Relaxed structures: CoCu

In CoCu, every Co atom was replaced by Ni, Ru, Rh or Ir. Each began in the structure of CoCu, and the atoms and the lattice relaxed within its symmetry.

CoCu (Cmmm), spin-polarized, unstable to distortion according to a learned potential, relaxed in PBEsol (GPAW):
{"group": "Cmmm", "cell": {"a": 2.606, "b": 4.052, "c": 4.187}, "sites": [["Co", "2a", 0, 0, 0], ["Cu", "2c", 0, 0.5, 0.5]]}

CoCu (Cmmm), spin-polarized, unstable to distortion according to a learned potential, relaxed in LDA (VASP):
{"group": "Cmmm", "cell": {"a": 2.542, "b": 4.013, "c": 4.137}, "sites": [["Co", "2a", 0, 0, 0], ["Cu", "2c", 0, 0.5, 0.5]]}

NiCu (Cmmm), unstable to distortion according to a learned potential, relaxed in LDA (VASP):
{"group": "Cmmm", "cell": {"a": 2.549, "b": 4.051, "c": 4.067}, "sites": [["Cu", "2c", 0, 0.5, 0.5], ["Ni", "2a", 0, 0, 0]]}

RuCu (Cmmm), unstable to distortion according to a learned potential, relaxed in LDA (VASP):
{"group": "Cmmm", "cell": {"a": 2.655, "b": 4.332, "c": 4.352}, "sites": [["Cu", "2c", 0, 0.5, 0.5], ["Ru", "2a", 0, 0, 0]]}

RhCu (Cmmm), unstable to distortion according to a learned potential, relaxed in PBEsol (GPAW):
{"group": "Cmmm", "cell": {"a": 2.672, "b": 4.455, "c": 4.343}, "sites": [["Cu", "2c", 0, 0.5, 0.5], ["Rh", "2a", 0, 0, 0]]}

RhCu (Cmmm), unstable to distortion according to a learned potential, relaxed in LDA (VASP):
{"group": "Cmmm", "cell": {"a": 2.645, "b": 4.409, "c": 4.292}, "sites": [["Cu", "2c", 0, 0.5, 0.5], ["Rh", "2a", 0, 0, 0]]}

IrCu (Cmmm), unstable to distortion according to a learned potential, relaxed in PBEsol (GPAW):
{"group": "Cmmm", "cell": {"a": 2.666, "b": 4.528, "c": 4.381}, "sites": [["Cu", "2c", 0, 0.5, 0.5], ["Ir", "2a", 0, 0, 0]]}

IrCu (Cmmm), unstable to distortion according to a learned potential, relaxed in LDA (VASP):
{"group": "Cmmm", "cell": {"a": 2.658, "b": 4.512, "c": 4.334}, "sites": [["Cu", "2c", 0, 0.5, 0.5], ["Ir", "2a", 0, 0, 0]]}

IrCu (Cmmm), held on the lattice of CoCu, relaxed in PBEsol (GPAW):
{"group": "Cmmm", "cell": {"a": 2.606, "b": 4.052, "c": 4.187}, "sites": [["Cu", "2c", 0, 0.5, 0.5], ["Ir", "2a", 0, 0, 0]]}

IrCu (Cmmm), held on the lattice of CoCu, relaxed in LDA (VASP):
{"group": "Cmmm", "cell": {"a": 2.542, "b": 4.013, "c": 4.137}, "sites": [["Cu", "2c", 0, 0.5, 0.5], ["Ir", "2a", 0, 0, 0]]}
